Ni3Ag3Bi2 (Pm)

Ni3Ag3Bi2 was derived from Ni3Ag3Sn2 (Pm; itself made from Ag3Sn by substitution) by replacing Sn by Bi.

The geometry is from PBEsol (VASP, 450 eV cutoff) under symmetry constraints. Values from the machine-learned potential PET-OMat-S follow a separate relaxation.

Computing times, on virtual CPUs of a shared server
Method | k-points | One run
PBEsol (VASP) | 7×8×7 | 2.8 min on 4 CPUs
r2SCAN (VASP) | 7×8×7 | 5.4 min on 8 CPUs
PET-OMat-S | n/a | under 1 s on 1 CPU
One run is the wall time to compute the 8-atom cell from scratch, at fixed geometry with those k-points, plus any analysis of its bands, orbitals and charges, which differs between methods.

The density of states is a broadened average over interpolated bands, and can be 20% or more from the value at the Fermi level itself. The properties listed below are for a state with no moment on Ni.

The crystal is monoclinic (Pm). Its primitive cell in POSCAR format:
Ni3Ag3Bi2
1.0
5.8127 0 -0.0354
0 -4.1998 0
0.3668 0 -5.5608
Ni Ag Bi
3 3 2
Direct
0.676 0 0.5092
0.2363 0 0.7542
0.7985 0.5 0.2237
0.2346 0.5 0.0305
0.9153 0.5 0.6836
0.0813 0 0.3073
0.6501 0 0.9869
0.408 0.5 0.5047

Property | PBEsol | PET-OMat-S
Formation energy (eV/atom) | 0.162 | 0.185
Volume per atom (Å³) | 16.96 | 18.11
Bulk modulus (GPa) | n/a | 70
Density of states at E_F (states/eV per atom) | 0.56 | n/a

It has no band gap in PBEsol.

At 0 K, PET-OMat-S finds a vibration that is very soft or unstable. In PBEsol it is unstable against its elements.